Monoclinic Na2TaSbO6 from first principles

This crystal was modelled from NaTaO3 (Pnma) by replacing 50% of the Ta by Sb in an ordered pattern.

VASP relaxed the cell in PBE, with PBE PAW potentials (O, Na_pv, Sb, Ta_pv), a 520 eV cutoff, Gaussian smearing of 0.02 eV. That geometry also served for the hybrid HSE06@PBE (GPAW). A copy was also relaxed with the machine-learned potential SevenNet-0.

Computing times, on virtual CPUs of a shared server
Method | k-points | One run
PBE (VASP) | 4×3×4 | not given
r2SCAN (VASP) | 4×3×4 | not given
HSE06@PBE (GPAW) | 2×2×2 | 5.9 min on 4 CPUs
SevenNet-0 | n/a | 1 s on 1 CPU
One run is the wall time to compute the 20-atom cell from scratch, at fixed geometry with those k-points, plus any analysis of its bands, orbitals and charges, which differs between methods.

The crystal is monoclinic (P21/c). Its primitive cell in POSCAR format:
Na2TaSbO6
1.0
0 0 -5.5582
-0.0001 7.8245 0
5.499 -0.0001 0
O Na Sb Ta
12 4 2 2
Direct
0.7864 0.463 0.2118
0.2125 0.964 0.7879
0.2875 0.464 0.2879
0.7136 0.963 0.7118
0.7875 0.036 0.2121
0.2136 0.537 0.7882
0.2864 0.037 0.2882
0.7125 0.536 0.7121
0.5141 0.7497 0.0714
0.4859 0.2503 0.9286
0.0141 0.7503 0.4286
0.9859 0.2497 0.5714
0.9748 0.7503 0.995
0.0252 0.2497 0.005
0.4748 0.7497 0.505
0.5252 0.2503 0.495
0 0.5 0.5
0.5 0 0
0 0 0.5
0.5 0.5 0

Property | Method and value
Band gap (eV) | PBE gives 2.72, HSE06@PBE gives 4.54
Formation energy (eV/atom) | PBE gives −2.122, SevenNet-0 gives −2.149
Volume per atom (Å³) | PBE gives 11.96, SevenNet-0 gives 11.94
Bulk modulus (GPa) | SevenNet-0 gives 125
Harmonic-mean hole mass (m_e) | PBE gives 3.02

In PBE the valence edge is mainly O p; the conduction edge is mainly Ta d and Sb s.

At 0 K, SevenNet-0 finds no imaginary vibration in a supercell of 80 atoms. Its PBE energy of mixing from NaTaO3 and NaSbO3 in the Pnma structure is −11 meV/atom.